Relaxed structures: TiNi2In

Biaxial strain was applied to TiNi2In in the (001) plane. Positive strain is tensile. The atoms and the rest of the lattice relaxed, so that the only stress is the imposed one.

TiNi2In (Fm-3m), -0.75% biaxial strain in the (001) plane, relaxed in r2SCAN (VASP):
{"group": "I4/mmm", "cell": {"a": 4.261, "c": 6.138}, "sites": [["In", "2a", 0, 0, 0], ["Ni", "4d", 0, 0.5, 0.25], ["Ti", "2b", 0, 0, 0.5]]}

TiNi2In (Fm-3m), -0.75% biaxial strain in the (001) plane, relaxed in PBEsol (Quantum ESPRESSO):
{"group": "I4/mmm", "cell": {"a": 4.239, "c": 6.108}, "sites": [["In", "2a", 0, 0, 0], ["Ni", "4d", 0, 0.5, 0.25], ["Ti", "2b", 0, 0, 0.5]]}

TiNi2In (Fm-3m), -0.75% biaxial strain in the (001) plane, relaxed in LDA (SIESTA):
{"group": "I4/mmm", "cell": {"a": 4.201, "c": 6.058}, "sites": [["In", "2a", 0, 0, 0], ["Ni", "4d", 0, 0.5, 0.25], ["Ti", "2b", 0, 0, 0.5]]}

TiNi2In (Fm-3m), +0.75% biaxial strain in the (001) plane, relaxed in r2SCAN (VASP):
{"group": "I4/mmm", "cell": {"a": 4.326, "c": 6.011}, "sites": [["In", "2a", 0, 0, 0], ["Ni", "4d", 0, 0.5, 0.25], ["Ti", "2b", 0, 0, 0.5]]}

TiNi2In (Fm-3m), +0.75% biaxial strain in the (001) plane, relaxed in PBEsol (Quantum ESPRESSO):
{"group": "I4/mmm", "cell": {"a": 4.303, "c": 5.978}, "sites": [["In", "2a", 0, 0, 0], ["Ni", "4d", 0, 0.5, 0.25], ["Ti", "2b", 0, 0, 0.5]]}

TiNi2In (Fm-3m), +0.75% biaxial strain in the (001) plane, relaxed in LDA (SIESTA):
{"group": "I4/mmm", "cell": {"a": 4.264, "c": 5.926}, "sites": [["In", "2a", 0, 0, 0], ["Ni", "4d", 0, 0.5, 0.25], ["Ti", "2b", 0, 0, 0.5]]}

TiNi2In (Fm-3m), +1.5% biaxial strain in the (001) plane, relaxed in r2SCAN (VASP):
{"group": "I4/mmm", "cell": {"a": 4.358, "c": 5.955}, "sites": [["In", "2a", 0, 0, 0], ["Ni", "4d", 0, 0.5, 0.25], ["Ti", "2b", 0, 0, 0.5]]}

TiNi2In (Fm-3m), +1.5% biaxial strain in the (001) plane, relaxed in PBEsol (Quantum ESPRESSO):
{"group": "I4/mmm", "cell": {"a": 4.335, "c": 5.92}, "sites": [["In", "2a", 0, 0, 0], ["Ni", "4d", 0, 0.5, 0.25], ["Ti", "2b", 0, 0, 0.5]]}

TiNi2In (Fm-3m), +1.5% biaxial strain in the (001) plane, relaxed in LDA (SIESTA):
{"group": "I4/mmm", "cell": {"a": 4.296, "c": 5.861}, "sites": [["In", "2a", 0, 0, 0], ["Ni", "4d", 0, 0.5, 0.25], ["Ti", "2b", 0, 0, 0.5]]}

TiNi2In (Fm-3m), +1.5% biaxial strain in the (001) plane, other dimensions held, relaxed in r2SCAN (VASP):
{"group": "I4/mmm", "cell": {"a": 4.358, "c": 6.072}, "sites": [["In", "2a", 0, 0, 0], ["Ni", "4d", 0, 0.5, 0.25], ["Ti", "2b", 0, 0, 0.5]]}

TiNi2In (Fm-3m), +1.5% biaxial strain in the (001) plane, other dimensions held, relaxed in PBEsol (Quantum ESPRESSO):
{"group": "I4/mmm", "cell": {"a": 4.335, "c": 6.041}, "sites": [["In", "2a", 0, 0, 0], ["Ni", "4d", 0, 0.5, 0.25], ["Ti", "2b", 0, 0, 0.5]]}

TiNi2In (Fm-3m), +1.5% biaxial strain in the (001) plane, other dimensions held, relaxed in LDA (SIESTA):
{"group": "I4/mmm", "cell": {"a": 4.296, "c": 5.985}, "sites": [["In", "2a", 0, 0, 0], ["Ni", "4d", 0, 0.5, 0.25], ["Ti", "2b", 0, 0, 0.5]]}
